Relaxed structures from a DFT study of SiGe (F-43m) with Tl on 1.56% of the Ge sites (3.7×10²⁰ cm⁻³); ordered alloy, periodic array of neutral dopants, at the undoped r2SCAN lattice

They can include metastable forms, forms that only their symmetry keeps from distorting, and reference structures, such as a clean host or a free molecule. Many lattices were held, and may come from another functional.

A doped cell (63 Ge, 64 Si and 1 Tl atoms), relaxed in r2SCAN on the undoped crystal's lattice:
128
Lattice="0 11.0936 11.0936 11.0936 0 11.0936 11.0936 11.0936 0" pbc="T T T"
Tl 0 0 0
Ge 2.793 2.793 0.01
Ge 5.547 5.547 0.003
Ge 8.3 8.3 0.01
Si 4.173 4.173 1.385
Si 6.921 6.921 1.385
Si 1.459 1.459 1.459
Si 9.634 9.634 1.459
Ge 2.793 0.01 2.793
Ge 0.01 2.793 2.793
Ge 5.546 2.773 2.773
Ge 2.773 5.546 2.773
Ge 8.32 5.547 2.773
Ge 5.547 8.32 2.773
Ge 11.083 8.3 2.793
Ge 8.3 11.083 2.793
Si 4.173 1.385 4.173
Si 1.385 4.173 4.173
Si 6.934 4.159 4.159
Si 4.159 6.934 4.159
Si 9.709 6.921 4.173
Si 6.921 9.709 4.173
Si 12.478 9.709 4.156
Si 9.709 12.478 4.156
Ge 5.547 0.003 5.547
Ge 2.773 2.773 5.546
Ge 8.32 2.773 5.547
Ge 0.003 5.547 5.547
Ge 5.547 5.547 5.547
Ge 11.091 5.547 5.547
Ge 2.773 8.32 5.547
Ge 8.32 8.32 5.546
Ge 13.865 8.322 5.547
Ge 5.547 11.091 5.547
Ge 11.094 11.094 5.546
Ge 8.322 13.865 5.547
Si 6.921 1.385 6.921
Si 4.159 4.159 6.934
Si 9.709 4.173 6.921
Si 1.385 6.921 6.921
Si 6.934 6.934 6.934
Si 12.479 6.932 6.932
Si 4.173 9.709 6.921
Si 9.707 9.707 6.933
Si 15.256 9.708 6.932
Si 6.932 12.479 6.932
Si 12.48 12.48 6.933
Si 9.708 15.256 6.932
Ge 8.3 0.01 8.3
Ge 5.547 2.773 8.32
Ge 11.083 2.793 8.3
Ge 2.773 5.547 8.32
Ge 8.32 5.546 8.32
Ge 13.865 5.547 8.322
Ge 0.01 8.3 8.3
Ge 5.546 8.32 8.32
Ge 11.094 8.319 8.319
Ge 16.641 8.322 8.322
Ge 2.793 11.083 8.3
Ge 8.319 11.094 8.319
Ge 13.868 11.094 8.319
Ge 5.547 13.865 8.322
Ge 11.094 13.868 8.319
Ge 8.322 16.641 8.322
Si 9.634 1.459 9.634
Si 1.459 9.634 9.634
Si 6.921 4.173 9.709
Si 12.478 4.156 9.709
Si 4.173 6.921 9.709
Si 9.707 6.933 9.707
Si 15.256 6.932 9.708
Si 6.933 9.707 9.707
Si 12.481 9.706 9.706
Si 18.031 9.709 9.709
Si 4.156 12.478 9.709
Si 9.706 12.481 9.706
Si 15.254 12.48 9.707
Si 6.932 15.256 9.708
Si 12.48 15.254 9.707
Si 9.709 18.031 9.709
Ge 8.3 2.793 11.083
Ge 5.547 5.547 11.091
Ge 11.094 5.546 11.094
Ge 2.793 8.3 11.083
Ge 8.319 8.319 11.094
Ge 13.868 8.319 11.094
Ge 5.546 11.094 11.094
Ge 11.094 11.094 11.094
Ge 16.641 11.094 11.094
Ge 8.319 13.868 11.094
Ge 13.868 13.868 11.094
Ge 11.094 16.641 11.094
Si 9.709 4.156 12.478
Si 6.932 6.932 12.479
Si 12.48 6.933 12.48
Si 4.156 9.709 12.478
Si 9.706 9.706 12.481
Si 15.254 9.707 12.48
Si 6.933 12.48 12.48
Si 12.481 12.481 12.481
Si 18.031 12.478 12.478
Si 9.707 15.254 12.48
Si 15.256 15.256 12.479
Si 12.478 18.031 12.478
Ge 8.322 5.547 13.865
Ge 5.547 8.322 13.865
Ge 11.094 8.319 13.868
Ge 8.319 11.094 13.868
Ge 13.868 11.094 13.868
Ge 11.094 13.868 13.868
Ge 16.641 13.865 13.865
Ge 13.865 16.641 13.865
Si 9.708 6.932 15.256
Si 6.932 9.708 15.256
Si 12.48 9.707 15.254
Si 9.707 12.48 15.254
Si 15.256 12.479 15.256
Si 12.479 15.256 15.256
Si 18.028 15.253 15.253
Si 15.253 18.028 15.253
Ge 8.322 8.322 16.641
Ge 11.094 11.094 16.641
Ge 13.865 13.865 16.641
Ge 16.64 16.64 16.64
Si 9.709 9.709 18.031
Si 12.478 12.478 18.031
Si 15.253 15.253 18.028
Si 18.028 18.028 18.028
